Relaxed structures: Re

In pure Re, every Re atom was replaced by Mo, Ru or W. Each began in the structure of Re, and the atoms and the lattice relaxed within its symmetry.

Re (Fm-3m), relaxed in rev-vdW-DF2 (VASP):
{"group": "Fm-3m", "cell": {"a": 3.902}, "sites": [["Re", "4a", 0, 0, 0]]}

Re (Fm-3m), relaxed in r2SCAN+rVV10 (VASP):
{"group": "Fm-3m", "cell": {"a": 3.889}, "sites": [["Re", "4a", 0, 0, 0]]}

Mo (Fm-3m), unstable to distortion according to a learned potential, relaxed in PBEsol (GPAW):
{"group": "Fm-3m", "cell": {"a": 3.959}, "sites": [["Mo", "4a", 0, 0, 0]]}

Mo (Fm-3m), unstable to distortion according to a learned potential, relaxed in rev-vdW-DF2 (VASP):
{"group": "Fm-3m", "cell": {"a": 3.981}, "sites": [["Mo", "4a", 0, 0, 0]]}

Mo (Fm-3m), unstable to distortion according to a learned potential, relaxed in r2SCAN+rVV10 (VASP):
{"group": "Fm-3m", "cell": {"a": 3.985}, "sites": [["Mo", "4a", 0, 0, 0]]}

Ru (Fm-3m), relaxed in rev-vdW-DF2 (VASP):
{"group": "Fm-3m", "cell": {"a": 3.786}, "sites": [["Ru", "4a", 0, 0, 0]]}

W (Fm-3m), unstable to distortion according to a learned potential, relaxed in PBEsol (GPAW):
{"group": "Fm-3m", "cell": {"a": 3.998}, "sites": [["W", "4a", 0, 0, 0]]}

W (Fm-3m), unstable to distortion according to a learned potential, relaxed in rev-vdW-DF2 (VASP):
{"group": "Fm-3m", "cell": {"a": 4.01}, "sites": [["W", "4a", 0, 0, 0]]}

W (Fm-3m), unstable to distortion according to a learned potential, relaxed in r2SCAN+rVV10 (VASP):
{"group": "Fm-3m", "cell": {"a": 3.999}, "sites": [["W", "4a", 0, 0, 0]]}
